Magnetic moments of Be2Tm2Cr5B2 (C2/m)

The starting structure is that of Nd2Ni5B4 (C2/m), with Nd replaced by Tm, Ni replaced by Cr, and the B on one of its sites replaced by Be.

VASP relaxed the atoms and the lattice in PBE, with PBE PAW potentials (Be, B, Cr_pv, Tm_3), a 520 eV cutoff, Gaussian smearing of 0.1 eV and 6×6×5 k-points along the computed cell's own vectors. The spins are collinear and spin–orbit coupling is left out, so no moment has an orbital part. An atom's moment is the part within a sphere round it, so the atoms' moments needn't add up to the cell's.

Computing times, on virtual CPUs of a shared Intel Xeon server
Method | k-points | Work | Runs | Total CPU time
PBE (VASP) | 6×6×5 | 1 cell of 11 atoms, relaxed | 8 | 8.9 h
A total includes any relaxation, mostly from another method's geometry, and further runs for band edges, spin states, other properties or references, whose cells and meshes can differ.

The atoms moved far, or the cell changed much in shape, as it relaxed. So its bonds may not be those of the starting structure. The 4f electrons of Tm are frozen in the core, as in Tm³⁺, so no computed moment includes theirs. By Hund's rules the free ion has 7 μB, from spin and orbit together, and a crystal's field can lower that. The PBE formation energy is against the pure elements, each relaxed by the same method, and has no fitted corrections. In a test on known compounds, such values lay typically 0.05 eV per atom from measured enthalpies, and over 0.18 in one case of ten.

Net spin moment of the 11-atom cell, without the 4f electrons of Tm: PBE gives 0.00 μB
Formation energy: PBE gives 0.089 eV/atom
Volume: PBE gives 13.26 Å³ per atom

In PBE the state given has no atom with a moment of 0.1 μB or more, and no gap or one of under 0.1 eV. Its spins started with sizes of 3 μB on Cr. The crystal was first relaxed from a start with parallel spins, and two other patterns of signs were then tried at that geometry. Both ended with much the same moments as the first. An order that wasn't tried may lie lower. The relaxation kept the symmetry of the atoms and their starting spins. Any distortions of under 0.02 Å were then averaged out.

As the formation energy is positive, the crystal is unstable against its elements in this method.

The crystal is monoclinic, C2/m (No. 12), with a = 11.236 Å, b = 4.827 Å, c = 6.692 Å, β = 126.5°. These and the sites are of the conventional cell, and the computed one has 11 atoms.

Element | Site | Position | Spin moment in PBE, without the 4f electrons of Tm (μB)
Be | 4i | 0.7562, 0, 0.0954 | 0.00
B | 4i | 0.6007, 0, 0.1395 | 0.00
Cr | 8j | 0.4626, 0.2679, 0.1683 | 0.00
Cr | 2c | 0, 0, 1/2 | 0.00
Tm | 4i | 0.2768, 0, 0.3463 | 0.00